Computed properties of LuInN2 (P3m1)

LuInN2 was built from ScInN2 (P3m1; itself made from InN by substitution) by replacing Sc by Lu.

We optimised the atoms and lattice with plane-wave LDA in VASP, keeping the symmetry. We then ran the hybrid HSE06 (VASP) and rSCAN (GPAW) on the result. For comparison we relaxed it with the machine-learned potential PET-OMAD-S.

Computing times, on virtual CPUs of a shared server
Method | k-points | One run
LDA (VASP) | 9×9×5 | not given
rSCAN (GPAW) | 9×9×5 | 5.4 min on 2 CPUs
HSE06 (VASP) | 5×5×3 | not given
G0W0@PBE (ABINIT) | 4×4×3 | not given
PET-OMAD-S | n/a | under 1 s on 1 CPU
One run is the wall time to compute the 4-atom cell from scratch, at fixed geometry with those k-points, plus any analysis of its bands, orbitals and charges, which differs between methods.

The HSE06 k-mesh misses a band edge, which was reached by a step of 0.15 eV along the LDA bands.

Property | Method and value
Band gap (eV) | LDA gives 0.86, HSE06 gives 1.99, rSCAN gives 1.24
Formation energy (eV/atom) | LDA gives −1.083, PET-OMAD-S gives −0.715
Volume per atom (Å³) | LDA gives 15.39, PET-OMAD-S gives 15.78
Bulk modulus (GPa) | LDA gives 133, PET-OMAD-S gives 114
Harmonic-mean electron mass (m_e) | LDA gives 0.152
Shear modulus (GPa) | LDA gives 41, PET-OMAD-S gives 41
Debye temperature from elasticity (K) | LDA gives 294, PET-OMAD-S gives 296

In LDA the gap is indirect; the valence edge is mainly N p and Lu p; the conduction edge is mainly N s and In s.

At 0 K, LDA finds no imaginary vibration at the zone centre.

The crystal is trigonal (P3m1). Its primitive cell in JSON:
{"lattice_angstrom": [[3.6166, 0.0, 0.0], [-1.8083, 3.1321, 0.0], [0.0, 0.0, 5.4333]], "species": ["N", "N", "Lu", "In"], "fractional": [[0.0, 0.0, 0.8892], [0.6667, 0.3333, 0.3896], [0.0, 0.0, 0.4866], [0.6667, 0.3333, 0.9945]]}

Lu has 4 N at 2.15 to 2.19 Å; In has 4 N at 2.15 to 2.16 Å.